Relaxed structures: NaCrTeS4

A uniaxial stress strained NaCrTeS4 along [010]. Positive strain is tensile. Indices refer to the conventional cell of the ordered crystal (P2/m). The atoms and the rest of the lattice relaxed, so that the only stress is the imposed one.

NaCrTeS4 (P2/m), -1.5% uniaxial strain along [010], spin-polarized, relaxed in PBE (VASP):
{"group": "P2/m", "cell": {"a": 6.437, "b": 3.639, "c": 7.289, "beta": 103.74}, "sites": [["Cr", "1h", 0.5, 0.5, 0.5], ["Na", "1d", 0.5, 0, 0], ["S", "2m", 0.3037, 0, 0.3113], ["S", "2n", 0.2528, 0.5, 0.7067], ["Te", "1c", 0, 0, 0.5]]}

NaCrTeS4 (P2/m), -3% uniaxial strain along [010], spin-polarized, relaxed in PBE (VASP):
{"group": "P2/m", "cell": {"a": 6.457, "b": 3.584, "c": 7.307, "beta": 103.41}, "sites": [["Cr", "1h", 0.5, 0.5, 0.5], ["Na", "1d", 0.5, 0, 0], ["S", "2m", 0.3032, 0, 0.3108], ["S", "2n", 0.2532, 0.5, 0.7072], ["Te", "1c", 0, 0, 0.5]]}

NaCrTeS4 (P2/m), -4.5% uniaxial strain along [010], spin-polarized, relaxed in PBE (VASP):
{"group": "P2/m", "cell": {"a": 6.477, "b": 3.528, "c": 7.325, "beta": 103.04}, "sites": [["Cr", "1h", 0.5, 0.5, 0.5], ["Na", "1d", 0.5, 0, 0], ["S", "2m", 0.3028, 0, 0.3104], ["S", "2n", 0.2536, 0.5, 0.7077], ["Te", "1c", 0, 0, 0.5]]}

NaCrTeS4 (P2/m), -4.5% uniaxial strain along [010], other dimensions held, spin-polarized, relaxed in PBE (VASP):
{"group": "P2/m", "cell": {"a": 6.418, "b": 3.528, "c": 7.271, "beta": 104.07}, "sites": [["Cr", "1h", 0.5, 0.5, 0.5], ["Na", "1d", 0.5, 0, 0], ["S", "2m", 0.2985, 0, 0.3074], ["S", "2n", 0.2571, 0.5, 0.7103], ["Te", "1c", 0, 0, 0.5]]}
